Relaxed structures: Sc2Zn2Sn

Films of Sc2Zn2Sn with (100) faces were cut to different thicknesses. Each has the bulk's composition, and bare surfaces. Indices refer to the conventional cell of the ordered crystal (P4/mbm). The in-plane lattice was held at the bulk's, and all atoms relaxed.

The (100) surface of Sc2Zn2Sn (P4/mbm), 6.8 Å film, relaxed in r2SCAN:
10
Lattice="6.8019 0 0 0 4.2124 0 0 0 18.6745" pbc="T T F"
Zn 2.579 2.106 6.623
Sc 4.776 0 6.744
Sn 6.771 2.106 7.566
Zn 4.169 2.106 8.525
Sc 2.111 0 8.723
Sc 5.512 0 9.951
Zn 0.768 2.106 10.15
Sn 3.37 2.106 11.108
Sc 1.375 0 11.93
Zn 5.98 2.106 12.051

The (100) surface of Sc2Zn2Sn (P4/mbm), 6.8 Å film, relaxed in PBEsol:
10
Lattice="6.7782 0 0 0 4.1323 0 0 0 18.6745" pbc="T T F"
Zn 2.566 2.066 6.623
Sc 4.757 0 6.749
Sn 6.749 2.066 7.582
Zn 4.155 2.066 8.529
Sc 2.109 0 8.729
Sc 5.498 0 9.946
Zn 0.766 2.066 10.146
Sn 3.36 2.066 11.093
Sc 1.367 0 11.925
Zn 5.955 2.066 12.051

The (100) surface of Sc2Zn2Sn (P4/mbm), 10.2 Å film, relaxed in r2SCAN:
15
Lattice="6.8019 0 0 0 4.2124 0 0 0 22.0637" pbc="T T F"
Zn 2.693 2.106 6.559
Sc 4.888 0 6.716
Sn 0.103 2.106 7.577
Zn 4.274 2.106 8.465
Sc 2.226 0 8.671
Sc 5.618 0 9.905
Zn 0.843 2.106 10.162
Sn 3.401 2.106 11.032
Zn 5.959 2.106 11.902
Sc 1.184 0 12.158
Sc 4.576 0 13.392
Zn 2.528 2.106 13.599
Sn 6.699 2.106 14.487
Sc 1.914 0 15.348
Zn 4.109 2.106 15.505

The (100) surface of Sc2Zn2Sn (P4/mbm), 10.2 Å film, relaxed in PBEsol:
15
Lattice="6.7782 0 0 0 4.1323 0 0 0 22.0637" pbc="T T F"
Zn 2.676 2.066 6.569
Sc 4.867 0 6.722
Sn 0.099 2.066 7.596
Zn 4.259 2.066 8.479
Sc 2.221 0 8.689
Sc 5.597 0 9.905
Zn 0.843 2.066 10.164
Sn 3.389 2.066 11.032
Zn 5.936 2.066 11.899
Sc 1.181 0 12.158
Sc 4.557 0 13.375
Zn 2.519 2.066 13.585
Sn 6.679 2.066 14.467
Sc 1.911 0 15.342
Zn 4.102 2.066 15.495

The (100) surface of Sc2Zn2Sn (P4/mbm), 13.6 Å film, relaxed in r2SCAN:
20
Lattice="6.8019 0 0 0 4.2124 0 0 0 25.4528" pbc="T T F"
Zn 2.629 2.106 6.535
Sc 4.812 0 6.701
Sn 0.04 2.106 7.563
Zn 4.208 2.106 8.449
Sc 2.167 0 8.665
Sc 5.581 0 9.883
Zn 0.796 2.106 10.132
Sn 3.337 2.106 11.029
Zn 5.914 2.106 11.857
Sc 1.125 0 12.139
Sc 4.526 0 13.314
Zn 2.513 2.106 13.596
Sn 6.738 2.106 14.424
Zn 4.197 2.106 15.321
Sc 2.18 0 15.57
Sc 5.568 0 16.787
Zn 0.807 2.106 17.004
Sn 3.441 2.106 17.89
Sc 1.411 0 18.751
Zn 6.03 2.106 18.918

The (100) surface of Sc2Zn2Sn (P4/mbm), 13.6 Å film, relaxed in PBEsol:
20
Lattice="6.7782 0 0 0 4.1323 0 0 0 25.4528" pbc="T T F"
Zn 2.609 2.066 6.561
Sc 4.794 0 6.724
Sn 0.037 2.066 7.593
Zn 4.193 2.066 8.472
Sc 2.167 0 8.692
Sc 5.561 0 9.887
Zn 0.8 2.066 10.145
Sn 3.328 2.066 11.038
Zn 5.892 2.066 11.863
Sc 1.121 0 12.15
Sc 4.51 0 13.303
Zn 2.503 2.066 13.59
Sn 6.717 2.066 14.415
Zn 4.189 2.066 15.308
Sc 2.172 0 15.566
Sc 5.556 0 16.761
Zn 0.803 2.066 16.981
Sn 3.426 2.066 17.86
Sc 1.405 0 18.728
Zn 5.999 2.066 18.892
